Relaxed structures: InGa2Se3

The amount of Ge in a sheet of InGa2Se3 was varied, by putting it in place of one In atom (site 2 of 2) in cells of 36 and 24 atoms. In each cell the atoms and the in-plane lattice relaxed.

A sheet of InGa2Se3, relaxed in PBEsol (GPAW):
12
Lattice="10.1279 -0.0006 0 -0.7219 3.7557 0 0 0 18.206" pbc="T T F"
Se 7.24 3.339 6.507
Se 0.822 2.105 6.614
Se 4.249 0.817 6.738
In 0 0 7.917
In 6.543 1.258 7.918
Ga 2.863 2.498 7.901
Ga 2.878 2.5 10.359
Ga 6.538 1.257 10.511
Ga 9.388 3.752 10.512
Se 4.313 0.829 11.537
Se 0.751 2.092 11.613
Se 7.234 3.338 11.691

Ge substituting for In (site 2 of 2) in a sheet of InGa2Se3, 16.7% Ge, spin-polarized, relaxed in PBEsol (GPAW):
36
Lattice="2.1646 -11.2617 0 8.7205 7.515 0 0 0 18.206" pbc="T T F"
Se 7.986 -0.416 6.489
Se 7.263 3.347 6.489
Se 2.269 -5.403 6.615
Se 8.763 -4.154 6.574
Se 2.988 -9.216 6.681
Se 5.69 -6.689 6.718
Se 4.97 -2.94 6.718
Se 1.523 -1.595 6.681
Se 4.278 0.822 6.726
Ge 0.004 0.001 7.828
Ga 4.316 -5.009 7.904
In 7.259 -2.474 7.924
Ga 3.629 -1.239 7.919
In 10.136 0.011 7.923
In 6.575 1.264 7.913
Ga 2.911 2.496 7.919
In 9.418 3.748 7.923
In 5.824 4.989 7.924
Ga 5.076 -8.751 10.373
Ga 4.334 -5.006 10.367
Ga 3.635 -1.252 10.373
Ga 10.866 -3.75 10.454
Ga 7.262 -2.486 10.518
Ga 10.141 0.013 10.518
Ga 6.568 1.262 10.515
Ga 9.423 3.747 10.518
Ga 5.823 5.001 10.518
Se 4.343 0.835 11.542
Se 2.933 -9.158 11.573
Se 5.768 -6.672 11.551
Se 2.201 -5.416 11.612
Se 5.048 -2.927 11.551
Se 1.494 -1.669 11.573
Se 8.683 -4.17 11.65
Se 7.985 -0.412 11.691
Se 7.264 3.343 11.691

Ge substituting for In (site 2 of 2) in a sheet of InGa2Se3, 25% Ge, relaxed in PBEsol (GPAW):
24
Lattice="10.1065 -0.0118 0 -1.449 7.5465 0 0 0 18.206" pbc="T T F"
Se 7.187 3.339 6.433
Se 4.269 0.799 6.715
Se 0.784 2.136 6.678
Se 3.528 4.612 6.699
Se 0.055 5.849 6.683
Se 6.689 7.158 6.651
Ge 0.146 0.03 7.854
In 6.551 1.294 7.939
Ga 2.914 2.521 7.882
In 5.829 5.003 7.928
Ga 2.163 6.28 7.903
In 9.269 3.733 7.971
Ga 2.878 2.508 10.342
Ga 2.145 6.284 10.355
Ga 8.601 7.526 10.437
Ga 6.491 1.276 10.537
Ga 5.775 4.996 10.53
Ga 9.312 3.75 10.552
Se 4.272 0.823 11.537
Se 0.732 2.078 11.539
Se 3.545 4.593 11.538
Se -0.006 5.89 11.546
Se 6.462 7.11 11.648
Se 7.183 3.339 11.739
